Relaxed structures: TeAsCl

In TeAsCl, a fraction x of the As atoms was replaced by Bi. Every composition used one cell of 12 atoms with 4 of these sites, and the atoms and the lattice relaxed.

TeAsCl (Cmc21), relaxed in HSE06+D3 (VASP):
{"group": "Cmc2_1", "cell": {"a": 3.87, "b": 6.703, "c": 12.443}, "sites": [["As", "4a", 0, 0.3327, 0.999], ["Cl", "4a", 0, 0.0005, 0.6284], ["Te", "4a", 0, 0.3338, 0.3717]]}

TeAsCl (Cmc21), relaxed in rVV10 (our DFT code):
{"group": "Cmc2_1", "cell": {"a": 3.974, "b": 6.881, "c": 12.124}, "sites": [["As", "4a", 0, 0.3332, 0.5027], ["Cl", "4a", 0, 0.0001, 0.8624], ["Te", "4a", 0, 0.3334, 0.1358]]}

TeAsCl (Cmc21), relaxed in r2SCAN+D3(BJ) (our DFT code):
{"group": "Cmc2_1", "cell": {"a": 3.888, "b": 6.733, "c": 12.279}, "sites": [["As", "4a", 0, 0.1669, 0.0019], ["Cl", "4a", 0, 0.4998, 0.3675], ["Te", "4a", 0, 0.1665, 0.6315]]}

Te4BiAs3Cl4 (Cm), relaxed in rVV10 (our DFT code):
{"group": "Cm", "cell": {"a": 25.568, "b": 4.055, "c": 7.018, "beta": 105.9}, "sites": [["As", "2a", 0.0107, 0.5, 0.8459], ["As", "2a", 0.25, 0, 0.9173], ["As", "2a", 0.2514, 0.5, 0.4213], ["Bi", "2a", 0.4926, 0.5, 0.3199], ["Cl", "2a", 0.1818, 0.5, 0.6799], ["Cl", "2a", 0.1853, 0, 0.1908], ["Cl", "2a", 0.424, 0, 0.4339], ["Cl", "2a", 0.431, 0.5, 0.9169], ["Te", "2a", 0.072, 0.5, 0.2303], ["Te", "2a", 0.0728, 0, 0.7453], ["Te", "2a", 0.3143, 0.5, 0.1464], ["Te", "2a", 0.3158, 0, 0.6538]]}

Te4BiAs3Cl4 (Cm), relaxed in r2SCAN+D3(BJ) (our DFT code):
{"group": "Cm", "cell": {"a": 25.947, "b": 3.969, "c": 6.871, "beta": 105.16}, "sites": [["As", "2a", 0.0132, 0.5, 0.8478], ["As", "2a", 0.2497, 0, 0.9174], ["As", "2a", 0.2504, 0.5, 0.4206], ["Bi", "2a", 0.491, 0.5, 0.317], ["Cl", "2a", 0.1847, 0.5, 0.6828], ["Cl", "2a", 0.1874, 0, 0.1948], ["Cl", "2a", 0.4251, 0, 0.4307], ["Cl", "2a", 0.4335, 0.5, 0.9243], ["Te", "2a", 0.0697, 0.5, 0.2296], ["Te", "2a", 0.0723, 0, 0.7427], ["Te", "2a", 0.3117, 0.5, 0.1438], ["Te", "2a", 0.313, 0, 0.6503]]}

Te2BiAsCl2 (Cm), relaxed in rVV10 (our DFT code):
{"group": "Cm", "cell": {"a": 25.814, "b": 4.142, "c": 7.184, "beta": 106.08}, "sites": [["As", "2a", 0.2404, 0, 0.9056], ["As", "2a", 0.4919, 0, 0.8293], ["Bi", "2a", 0.006, 0, 0.3298], ["Bi", "2a", 0.2582, 0.5, 0.4296], ["Cl", "2a", 0.0692, 0, 0.0603], ["Cl", "2a", 0.0703, 0.5, 0.5762], ["Cl", "2a", 0.315, 0.5, 0.8304], ["Cl", "2a", 0.325, 0, 0.3157], ["Te", "2a", 0.1798, 0.5, 0.0069], ["Te", "2a", 0.1816, 0, 0.5241], ["Te", "2a", 0.4293, 0, 0.081], ["Te", "2a", 0.4315, 0.5, 0.6093]]}

Te4Bi3AsCl4 (Cm), relaxed in rVV10 (our DFT code):
{"group": "Cm", "cell": {"a": 25.881, "b": 4.235, "c": 7.348, "beta": 106.42}, "sites": [["As", "2a", 0.2421, 0, 0.9033], ["Bi", "2a", 0.0017, 0.5, 0.8367], ["Bi", "2a", 0.2566, 0.5, 0.4295], ["Bi", "2a", 0.4991, 0.5, 0.3294], ["Cl", "2a", 0.0697, 0.5, 0.566], ["Cl", "2a", 0.0744, 0, 0.077], ["Cl", "2a", 0.315, 0.5, 0.8225], ["Cl", "2a", 0.3196, 0, 0.3139], ["Te", "2a", 0.1819, 0, 0.5293], ["Te", "2a", 0.1829, 0.5, 0.0031], ["Te", "2a", 0.4264, 0, 0.0892], ["Te", "2a", 0.4289, 0.5, 0.5983]]}

Te4Bi3AsCl4 (Cm), relaxed in r2SCAN+D3(BJ) (our DFT code):
{"group": "Cm", "cell": {"a": 26.298, "b": 4.158, "c": 7.244, "beta": 105.74}, "sites": [["As", "2a", 0.2404, 0, 0.8998], ["Bi", "2a", 0.0018, 0.5, 0.8365], ["Bi", "2a", 0.2576, 0.5, 0.4332], ["Bi", "2a", 0.4996, 0.5, 0.3305], ["Cl", "2a", 0.0674, 0.5, 0.5642], ["Cl", "2a", 0.0716, 0, 0.0737], ["Cl", "2a", 0.313, 0.5, 0.8114], ["Cl", "2a", 0.3178, 0, 0.3197], ["Te", "2a", 0.1839, 0, 0.5323], ["Te", "2a", 0.1844, 0.5, 0.003], ["Te", "2a", 0.4293, 0, 0.0931], ["Te", "2a", 0.4315, 0.5, 0.6007]]}

TeBiCl (Cmc21), relaxed in HSE06+D3 (VASP):
{"group": "Cmc2_1", "cell": {"a": 4.253, "b": 7.362, "c": 12.939}, "sites": [["Bi", "4a", 0, 0.3336, 0.4983], ["Cl", "4a", 0, 0, 0.3705], ["Te", "4a", 0, 0.333, 0.1321]]}

TeBiCl (Cmc21), relaxed in rVV10 (our DFT code):
{"group": "Cmc2_1", "cell": {"a": 4.331, "b": 7.499, "c": 12.417}, "sites": [["Bi", "4a", 0, 0.3332, 0.4987], ["Cl", "4a", 0, 0.0001, 0.8613], ["Te", "4a", 0, 0.3334, 0.1409]]}

TeBiCl (Cmc21), relaxed in r2SCAN+D3(BJ) (our DFT code):
{"group": "Cmc2_1", "cell": {"a": 4.262, "b": 7.38, "c": 12.641}, "sites": [["Bi", "4a", 0, 0.1669, 0.9984], ["Cl", "4a", 0, 0.4998, 0.3664], ["Te", "4a", 0, 0.1665, 0.6361]]}
